MnSnH3 (Cmcm)

This crystal was built from CoSnH3 (Cmcm; itself made from ZrCoH3 by substitution) by replacing Co by Mn.

PBE+D3(BJ): plane-wave DFT (VASP), gave the structure

Computing times, on virtual CPUs of a shared server
Method | k-points | One run
PBE+D3(BJ) (VASP) | 11×11×7 | 2.6 min on 2 CPUs
One run is the wall time to compute the 10-atom cell from scratch, at fixed geometry with those k-points, plus any analysis of its bands, orbitals and charges, which differs between methods.

An atom moved by 1.1 Å as the cell relaxed, so its bonds may not be those that it was built with. The density of states is a broadened average over interpolated bands, and can be 20% or more from the value at the Fermi level itself. The properties listed below are for a state with no moment on Mn. The formation energy's elemental references include antiferromagnetic fcc Mn.

The crystal is orthorhombic (Cmcm). Its primitive cell in POSCAR format:
MnSnH3
1.0
0 -6.7984 -1.4985
0 6.7984 -1.4985
4.3973 0 0
H Mn Sn
6 2 2
Direct
0.6588 0.3412 0.75
0.1949 0.8051 0.5616
0.1949 0.8051 0.9384
0.8051 0.1949 0.0616
0.8051 0.1949 0.4384
0.3412 0.6588 0.25
0.1 0.9 0.75
0.9 0.1 0.25
0.5817 0.4183 0.25
0.4183 0.5817 0.75

Method | Formation energy (eV/atom) | Volume per atom (Å³) | Density of states at E_F (states/eV per atom)
PBE+D3(BJ) | 0.173 | 8.96 | 0.25

It has no band gap in PBE+D3(BJ), and the states at the Fermi level are mainly Mn d.

In PBE+D3(BJ) it is unstable against its elements.